Relaxed structures: Ca3ZnO4

In Ca3ZnO4, every O atom was replaced by S or Se. Each began in the structure of Ca3ZnO4, and the atoms and the lattice relaxed within its symmetry.

Ca3ZnS4 (Pm-3m), unstable to distortion according to a learned potential, relaxed in PBEsol (VASP):
{"group": "Pm-3m", "cell": {"a": 5.519}, "sites": [["Ca", "3c", 0, 0.5, 0.5], ["S", "1b", 0.5, 0.5, 0.5], ["S", "3d", 0, 0, 0.5], ["Zn", "1a", 0, 0, 0]]}

Ca3ZnSe4 (Pm-3m), unstable to distortion according to a learned potential, relaxed in PBEsol (VASP):
{"group": "Pm-3m", "cell": {"a": 5.761}, "sites": [["Ca", "3c", 0, 0.5, 0.5], ["Se", "1b", 0.5, 0.5, 0.5], ["Se", "3d", 0, 0, 0.5], ["Zn", "1a", 0, 0, 0]]}
